Relaxed structures: VWN2

In VWN2, one V atom in 8 was replaced by Mn, Ni or Nb. All runs used one cell of 32 atoms, in which the atoms and the lattice relaxed.

Mn substituting for V in VWN2 (Imm2), 1 in 8, spin-polarized, relaxed in r2SCAN:
{"group": "Fmm2", "cell": {"a": 10.993, "b": 11.28, "c": 9.727}, "sites": [["Mn", "4a", 0, 0, 0.0008], ["N", "8d", 0.1235, 0, 0.6664], ["N", "8d", 0.1308, 0, 0.1711], ["N", "16e", 0.1242, 0.2493, 0.1664], ["N", "16e", 0.1245, 0.1248, 0.4173], ["N", "16e", 0.1306, 0.1273, 0.9135], ["V", "4a", 0, 0, 0.5014], ["V", "8c", 0, 0.2469, 0.5022], ["V", "16e", 0.2499, 0.1255, 0.2512], ["W", "8b", 0.25, 0.25, 0.4978], ["W", "8c", 0, 0.1254, 0.7481], ["W", "8c", 0, 0.1255, 0.2503], ["W", "8d", 0.2496, 0, 0.9996]]}

Mn substituting for V in VWN2 (Imm2), 1 in 8, spin-polarized, relaxed in PBEsol:
{"group": "Fmm2", "cell": {"a": 10.929, "b": 11.217, "c": 9.661}, "sites": [["Mn", "4a", 0, 0, 0.0005], ["N", "8d", 0.1243, 0, 0.6668], ["N", "8d", 0.1299, 0, 0.1706], ["N", "16e", 0.1243, 0.1247, 0.4172], ["N", "16e", 0.1243, 0.2494, 0.1663], ["N", "16e", 0.129, 0.1271, 0.9141], ["V", "4a", 0, 0, 0.5013], ["V", "8c", 0, 0.2481, 0.5014], ["V", "16e", 0.25, 0.1252, 0.2511], ["W", "8b", 0.25, 0.25, 0.4982], ["W", "8c", 0, 0.1249, 0.2493], ["W", "8c", 0, 0.1253, 0.7492], ["W", "8d", 0.249, 0, 0.9996]]}

Ni substituting for V in VWN2 (Imm2), 1 in 8, relaxed in r2SCAN:
{"group": "Fmm2", "cell": {"a": 10.972, "b": 11.258, "c": 9.723}, "sites": [["N", "8d", 0.1233, 0, 0.6656], ["N", "8d", 0.1337, 0, 0.1724], ["N", "16e", 0.124, 0.1248, 0.4167], ["N", "16e", 0.1241, 0.2486, 0.1659], ["N", "16e", 0.1318, 0.1276, 0.9116], ["Ni", "4a", 0, 0, 0.0229], ["V", "4a", 0, 0, 0.5014], ["V", "8c", 0, 0.248, 0.5025], ["V", "16e", 0.2498, 0.1255, 0.7502], ["W", "8b", 0.25, 0.25, 0.4963], ["W", "8c", 0, 0.1245, 0.2491], ["W", "8c", 0, 0.1251, 0.7482], ["W", "8d", 0.2479, 0, 0.9981]]}

Ni substituting for V in VWN2 (Imm2), 1 in 8, relaxed in PBEsol:
{"group": "Fmm2", "cell": {"a": 10.918, "b": 11.221, "c": 9.656}, "sites": [["N", "8d", 0.124, 0, 0.6668], ["N", "8d", 0.1329, 0, 0.1731], ["N", "16e", 0.1238, 0.249, 0.1661], ["N", "16e", 0.1239, 0.1244, 0.4173], ["N", "16e", 0.1313, 0.1282, 0.9126], ["Ni", "4a", 0, 0, 0.0033], ["V", "4a", 0, 0, 0.5017], ["V", "8c", 0, 0.2471, 0.5018], ["V", "16e", 0.25, 0.1253, 0.751], ["W", "8b", 0.25, 0.25, 0.4973], ["W", "8c", 0, 0.1245, 0.2488], ["W", "8c", 0, 0.1253, 0.7493], ["W", "8d", 0.2476, 0, 0.9995]]}

Nb substituting for V in VWN2 (Imm2), 1 in 8, relaxed in r2SCAN:
{"group": "Fmm2", "cell": {"a": 11.049, "b": 11.293, "c": 9.758}, "sites": [["N", "8d", 0.1242, 0, 0.6661], ["N", "8d", 0.127, 0, 0.1703], ["N", "16e", 0.1252, 0.2497, 0.1664], ["N", "16e", 0.1252, 0.1253, 0.4172], ["N", "16e", 0.1277, 0.1269, 0.9143], ["Nb", "4a", 0, 0, 0.0006], ["V", "4a", 0, 0, 0.5014], ["V", "8c", 0, 0.2484, 0.5014], ["V", "16e", 0.2499, 0.1257, 0.2508], ["W", "8b", 0.25, 0.25, 0.4996], ["W", "8c", 0, 0.126, 0.2518], ["W", "8c", 0, 0.126, 0.7463], ["W", "8d", 0.2474, 0, 0.4993]]}

Nb substituting for V in VWN2 (Imm2), 1 in 8, relaxed in PBEsol:
{"group": "Fmm2", "cell": {"a": 10.996, "b": 11.241, "c": 9.708}, "sites": [["N", "8d", 0.1245, 0, 0.6662], ["N", "8d", 0.1274, 0, 0.1704], ["N", "16e", 0.1249, 0.1253, 0.4173], ["N", "16e", 0.1254, 0.2496, 0.1664], ["N", "16e", 0.1274, 0.127, 0.9142], ["Nb", "4a", 0, 0, 0.0005], ["V", "4a", 0, 0, 0.5012], ["V", "8c", 0, 0.2485, 0.5011], ["V", "16e", 0.2499, 0.1256, 0.2507], ["W", "8b", 0.25, 0.25, 0.4997], ["W", "8c", 0, 0.1259, 0.2518], ["W", "8c", 0, 0.126, 0.7466], ["W", "8d", 0.2475, 0, 0.4995]]}
